Relaxed structures: FeCoB

One point defect at a time was put into strained FeCoB: Fe vacancy; Co-on-Fe antisite. The perfect cell has 24 atoms. Its lattice was held, and the atoms relaxed.

FeCoB (Ima2), under +1.5% of biaxial strain in the (001) plane ({100} on the underlying tetragonal axes), spin-polarized, relaxed in PBEsol:
{"group": "Ima2", "cell": {"a": 4.211, "b": 5.05, "c": 4.908}, "sites": [["B", "4a", 0, 0, 0.2476], ["Co", "4b", 0.25, 0.166, 0.9174], ["Fe", "4b", 0.25, 0.664, 0.085]]}

A neutral Fe vacancy in FeCoB (Ima2), under +1.5% of biaxial strain in the (001) plane ({100} on the underlying tetragonal axes), 24-atom cell, spin-polarized, relaxed in PBEsol:
23
Lattice="4.2114 0 4.9083 4.2114 0 -4.9083 -4.2114 5.0499 0" pbc="T T T"
Fe 1.079 3.361 -4.502
B -0.015 5.036 -3.704
Co 1.065 1.664 -2.857
Co 3.159 3.36 -2.859
Fe 3.159 0.841 -2.017
Fe 1.047 4.212 -2.043
B -0.02 2.509 -1.271
B 2.167 2.512 -1.18
B 4.15 2.512 -1.18
Co 1.106 0.87 -0.394
Co 5.211 0.87 -0.394
Co -1.053 4.228 -0.4
Co 3.159 4.177 -0.421
Fe -1.053 1.694 0.414
Fe 1.026 3.361 0.406
B 2.175 0.057 1.212
B 4.142 0.057 1.212
B 2.121 5.036 1.204
Co 3.159 3.357 2.018
Co 1.041 1.664 2.051
Fe 3.159 0.803 2.877
Fe 1.059 4.212 2.866
B 2.126 2.509 3.637

A neutral Co-on-Fe antisite in FeCoB (Ima2), under +1.5% of biaxial strain in the (001) plane ({100} on the underlying tetragonal axes), 24-atom cell, spin-polarized, relaxed in PBEsol:
24
Lattice="4.2114 0 4.9083 4.2114 0 -4.9083 -4.2114 5.0499 0" pbc="T T T"
Fe 1.058 3.358 -4.488
B 0.003 5.047 -3.694
Co 1.057 1.685 -2.857
Fe 3.159 0.824 -2.046
Fe 1.057 4.22 -2.038
B 0.006 2.529 -1.238
B 2.117 2.52 -1.226
B 4.2 2.52 -1.226
Co 1.053 0.839 -0.407
Co 5.264 0.839 -0.407
Co -1.053 4.205 -0.41
Co 3.159 4.21 -0.407
Fe -1.053 1.695 0.415
Co 3.159 1.681 0.415
Fe 1.048 3.358 0.42
B 2.112 0.012 1.207
B 4.205 0.012 1.207
B 2.103 5.047 1.215
Co -1.053 3.369 2.046
Co 3.159 3.361 2.05
Co 1.049 1.685 2.051
Fe 3.159 0.835 2.877
Fe 1.049 4.22 2.871
B 2.1 2.529 3.67
